Relaxed structures: SrAl2Si2

In SrAl2Si2, one Al atom in 12 was replaced by Zn, Ga or Pb. All runs used one cell of 30 atoms, in which the atoms and the lattice relaxed.

Ga substituting for Al in SrAl2Si2 (P-3m1), 1 in 12, relaxed in PBEsol (VASP):
{"group": "P31m", "cell": {"a": 7.235, "c": 14.649}, "sites": [["Al", "1a", 0, 0, 0.6866], ["Al", "2b", "1/3", "2/3", 0.1878], ["Al", "2b", "1/3", "2/3", 0.6866], ["Al", "3c", 0, 0.6657, 0.3142], ["Al", "3c", 0, 0.6666, 0.8133], ["Ga", "1a", 0, 0, 0.1821], ["Si", "1a", 0, 0, 0.3609], ["Si", "1a", 0, 0, 0.8633], ["Si", "2b", "1/3", "2/3", 0.364], ["Si", "2b", "1/3", "2/3", 0.8632], ["Si", "3c", 0, 0.6664, 0.1374], ["Si", "3c", 0, 0.6665, 0.6367], ["Sr", "3c", 0, 0.332, 0.4997], ["Sr", "3c", 0, 0.3334, 0.0001]]}

Pb substituting for Al in SrAl2Si2 (P-3m1), 1 in 12, relaxed in PBEsol (VASP):
{"group": "P31m", "cell": {"a": 7.317, "c": 14.627}, "sites": [["Al", "1a", 0, 0, 0.6846], ["Al", "2b", "1/3", "2/3", 0.1925], ["Al", "2b", "1/3", "2/3", 0.685], ["Al", "3c", 0, 0.659, 0.3172], ["Al", "3c", 0, 0.6661, 0.8129], ["Pb", "1a", 0, 0, 0.1758], ["Si", "1a", 0, 0, 0.3636], ["Si", "1a", 0, 0, 0.8615], ["Si", "2b", "1/3", "2/3", 0.3673], ["Si", "2b", "1/3", "2/3", 0.8614], ["Si", "3c", 0, 0.6384, 0.1368], ["Si", "3c", 0, 0.6666, 0.6368], ["Sr", "3c", 0, 0.3305, 0.9958], ["Sr", "3c", 0, 0.3321, 0.5012]]}
